Relaxed structures: TlBiS2

In TlBiS2, every Bi atom was replaced by As, Y or Sb. Each began in the structure of TlBiS2, and the atoms and the lattice relaxed within its symmetry.

TlAsS2 (R-3m), unstable to distortion according to a learned potential, relaxed in r2SCAN (VASP):
{"group": "R-3m", "cell": {"a": 3.786, "c": 22.141}, "sites": [["As", "3a", 0, 0, 0], ["S", "6c", 0, 0, 0.2699], ["Tl", "3b", 0, 0, 0.5]]}

TlAsS2 (R-3m), unstable to distortion according to a learned potential, relaxed in PBEsol (GPAW):
{"group": "R-3m", "cell": {"a": 3.749, "c": 21.629}, "sites": [["As", "3a", 0, 0, 0], ["S", "6c", 0, 0, 0.2686], ["Tl", "3b", 0, 0, 0.5]]}

TlYS2 (R-3m), relaxed in r2SCAN (VASP):
{"group": "R-3m", "cell": {"a": 4.018, "c": 22.493}, "sites": [["S", "6c", 0, 0, 0.2672], ["Tl", "3b", 0, 0, 0.5], ["Y", "3a", 0, 0, 0]]}

TlSbS2 (R-3m), unstable to distortion according to a learned potential, relaxed in r2SCAN (VASP):
{"group": "R-3m", "cell": {"a": 4.019, "c": 22.234}, "sites": [["S", "6c", 0, 0, 0.265], ["Sb", "3a", 0, 0, 0], ["Tl", "3b", 0, 0, 0.5]]}

TlSbS2 (R-3m), unstable to distortion according to a learned potential, relaxed in PBEsol (GPAW):
{"group": "R-3m", "cell": {"a": 3.981, "c": 21.6}, "sites": [["S", "6c", 0, 0, 0.2631], ["Sb", "3a", 0, 0, 0], ["Tl", "3b", 0, 0, 0.5]]}

TlYS2 (R-3m), held on the lattice of TlBiS2, relaxed in r2SCAN (VASP):
{"group": "R-3m", "cell": {"a": 4.121, "c": 22.271}, "sites": [["S", "6c", 0, 0, 0.2682], ["Tl", "3b", 0, 0, 0.5], ["Y", "3a", 0, 0, 0]]}
